Computed properties of BaIn4O7 (Pmmn)

This crystal was derived from BaGa4O7 (Pmn21) by replacing Ga by In.

r2SCAN: meta-GGA DFT (VASP), gave the structure
HSE06: hybrid DFT (VASP), at the r2SCAN geometry
PBEsol: plane-wave DFT (VASP), relaxed for itself

Computing times, on virtual CPUs of a shared Intel Xeon server
Method | k-points | One run
r2SCAN (VASP) | 2×4×4 | 3.7 min on 12 CPUs
PBEsol (VASP) | 2×4×4 | 3.6 min on 6 CPUs
mBJ (VASP) | 2×4×4 | 7.5 min on 8 CPUs
PBE0 (VASP) | 1×2×2 | 5.9 min on 8 CPUs
HSE06 (VASP) | 1×2×2 | 5.6 min on 8 CPUs
One run is the wall time to compute the 24-atom cell from scratch, at fixed geometry with those k-points, plus any analysis of its bands, orbitals and charges, which differs between methods.

An atom moved by 1.2 Å as the cell relaxed, so its bonds may not be those that it was built with. The cell's proportions changed by 61% as it relaxed. Optical values are for the mean permittivity over polarisations, from direct transitions, broadened by 0.1 eV or more, and lack excitons, local fields and phonons. They have a k-mesh of their own (4×6×6), which can leave them a few per cent off. For HSE06 they come from the transitions of r2SCAN, all moved by the difference between the direct gaps, which can jump by a few tenths of an eV where that gap changes its k-point or its bands. The onset of absorption is not the band gap. In tests on known crystals, it was typically 23% too low in PBEsol and 8% too low in r2SCAN, but 9% too high with the hybrid HSE06. In tests on transparent crystals, the index at 589 nm was typically 11% too high in PBEsol and 6% too high in r2SCAN, and 3 or 4% off with the hybrid HSE06.

Orthorhombic, Pmmn (No. 59, origin choice 1), with a = 3.874 Å, b = 15.173 Å, c = 6.550 Å
O 2a (0, 0, 0.222), 4e (0, 0.3289, 0.580), 4e (0, 0.0981, 0.717), 4e (0, 0.2137, 0.131)
In 4e (0, 0.1154, 0.392), 4e (0, 0.2283, 0.802)
Ba 2b (0, 1/2, 0.105)

Ba has 6 O at 2.70 to 2.89 Å; In has 5 O at 2.05 to 2.27 Å.

Property | Method and value
Band gap (eV) | r2SCAN gives 1.84, HSE06 gives 2.79, PBEsol gives 1.29
Formation energy (eV/atom) | r2SCAN gives −1.966, PBEsol gives −1.785
Volume per atom (Å³) | r2SCAN gives 16.04, PBEsol gives 15.81
Onset of strong absorption (10 per μm), in eV | r2SCAN gives 3.22, HSE06 gives 3.57, PBEsol gives 2.69
Reflectance at 589 nm (%) | r2SCAN gives 13.6, HSE06 gives 10.4, PBEsol gives 16.7
Refractive index at 589 nm | r2SCAN gives 2.17, HSE06 gives 1.95, PBEsol gives 2.33

In r2SCAN the gap is indirect; the valence edge is mainly O p; the conduction edge is mainly In s, O s and O p.

At 0 K, the machine-learned potential SevenNet-l3i5 finds no imaginary vibration in a supercell of 48 atoms.